Relaxed structures: TiMoS3Se

Biaxial strain was applied to TiMoS3Se in the (0001) plane. Positive strain is tensile. The atoms and the rest of the lattice relaxed, so that the only stress is the imposed one.

TiMoS3Se (P3m1), -0.75% biaxial strain in the (0001) plane, relaxed in rev-vdW-DF2 (VASP):
{"group": "P3m1", "cell": {"a": 3.249, "c": 24.672}, "sites": [["Mo", "1b", "1/3", "2/3", 0.1224], ["Mo", "1b", "1/3", "2/3", 0.622], ["S", "1a", 0, 0, 0.0599], ["S", "1a", 0, 0, 0.1848], ["S", "1a", 0, 0, 0.5603], ["S", "1b", "1/3", "2/3", 0.4396], ["S", "1b", "1/3", "2/3", 0.8147], ["S", "1b", "1/3", "2/3", 0.9384], ["Se", "1a", 0, 0, 0.6913], ["Se", "1b", "1/3", "2/3", 0.3099], ["Ti", "1a", 0, 0, 0.3801], ["Ti", "1a", 0, 0, 0.8767]]}

TiMoS3Se (P3m1), +0.75% biaxial strain in the (0001) plane, relaxed in rev-vdW-DF2 (VASP):
{"group": "P3m1", "cell": {"a": 3.298, "c": 24.515}, "sites": [["Mo", "1b", "1/3", "2/3", 0.1224], ["Mo", "1b", "1/3", "2/3", 0.6219], ["S", "1a", 0, 0, 0.0602], ["S", "1a", 0, 0, 0.1847], ["S", "1a", 0, 0, 0.5606], ["S", "1b", "1/3", "2/3", 0.4393], ["S", "1b", "1/3", "2/3", 0.8148], ["S", "1b", "1/3", "2/3", 0.9382], ["Se", "1a", 0, 0, 0.691], ["Se", "1b", "1/3", "2/3", 0.31], ["Ti", "1a", 0, 0, 0.3801], ["Ti", "1a", 0, 0, 0.8767]]}

TiMoS3Se (P3m1), +1.5% biaxial strain in the (0001) plane, relaxed in rev-vdW-DF2 (VASP):
{"group": "P3m1", "cell": {"a": 3.323, "c": 24.439}, "sites": [["Mo", "1b", "1/3", "2/3", 0.1224], ["Mo", "1b", "1/3", "2/3", 0.6219], ["S", "1a", 0, 0, 0.0603], ["S", "1a", 0, 0, 0.1846], ["S", "1a", 0, 0, 0.5607], ["S", "1b", "1/3", "2/3", 0.4393], ["S", "1b", "1/3", "2/3", 0.8148], ["S", "1b", "1/3", "2/3", 0.9381], ["Se", "1a", 0, 0, 0.6909], ["Se", "1b", "1/3", "2/3", 0.3101], ["Ti", "1a", 0, 0, 0.3802], ["Ti", "1a", 0, 0, 0.8767]]}

TiMoS3Se (P3m1), +1.5% biaxial strain in the (0001) plane, other dimensions held, relaxed in rev-vdW-DF2 (VASP):
{"group": "P3m1", "cell": {"a": 3.323, "c": 24.596}, "sites": [["Mo", "1b", "1/3", "2/3", 0.1223], ["Mo", "1b", "1/3", "2/3", 0.622], ["S", "1a", 0, 0, 0.0605], ["S", "1a", 0, 0, 0.1841], ["S", "1a", 0, 0, 0.5612], ["S", "1b", "1/3", "2/3", 0.439], ["S", "1b", "1/3", "2/3", 0.8151], ["S", "1b", "1/3", "2/3", 0.9377], ["Se", "1a", 0, 0, 0.6906], ["Se", "1b", "1/3", "2/3", 0.3106], ["Ti", "1a", 0, 0, 0.3802], ["Ti", "1a", 0, 0, 0.8766]]}
